Relaxed structures: Ga2SbAs

One point defect at a time was put into Ga2SbAs: Sb vacancy; Ga-on-Sb antisite; Ga vacancy. The perfect cell has 32 atoms. Its lattice was held, and the atoms relaxed.

A neutral Sb vacancy in Ga2SbAs (P-4m2), 32-atom cell, relaxed in PBE:
{"group": "I-42m", "cell": {"a": 11.972, "c": 11.966}, "sites": [["As", "16j", 0.0021, 0.2481, 0.2555], ["Ga", "8i", 0.0845, 0.0845, 0.8589], ["Ga", "8i", 0.1357, 0.1357, 0.3755], ["Ga", "16j", 0.1253, 0.3694, 0.1343], ["Sb", "2b", 0, 0, 0.5], ["Sb", "4c", 0, 0.5, 0], ["Sb", "8i", 0.227, 0.227, 0.9942]]}

A neutral Ga-on-Sb antisite in Ga2SbAs (P-4m2), 32-atom cell, relaxed in PBE:
{"group": "I-42m", "cell": {"a": 11.972, "c": 11.966}, "sites": [["As", "16j", 0, 0.2497, 0.2509], ["Ga", "2a", 0, 0, 0], ["Ga", "8i", 0.1149, 0.1149, 0.8674], ["Ga", "8i", 0.1273, 0.1273, 0.3669], ["Ga", "16j", 0.1246, 0.3739, 0.1337], ["Sb", "2b", 0, 0, 0.5], ["Sb", "4c", 0, 0.5, 0], ["Sb", "8i", 0.2451, 0.2451, 0.9995]]}

A neutral Ga vacancy in Ga2SbAs (P-4m2), 32-atom cell, relaxed in PBE:
{"group": "Fmm2", "cell": {"a": 16.931, "b": 16.931, "c": 11.966}, "sites": [["As", "8d", 0.1176, 0, 0.8858], ["As", "8d", 0.1254, 0, 0.3786], ["As", "16e", 0.1247, 0.2484, 0.872], ["Ga", "4a", 0, 0, 0.4947], ["Ga", "8b", 0.25, 0.25, 0.491], ["Ga", "8c", 0, 0.2393, 0.9897], ["Ga", "8d", 0.2466, 0, 0.9857], ["Ga", "16e", 0.1214, 0.1227, 0.2579], ["Ga", "16e", 0.1265, 0.1196, 0.7617], ["Sb", "8c", 0, 0.098, 0.1169], ["Sb", "8c", 0, 0.1308, 0.6268], ["Sb", "16e", 0.2487, 0.1238, 0.1246]]}
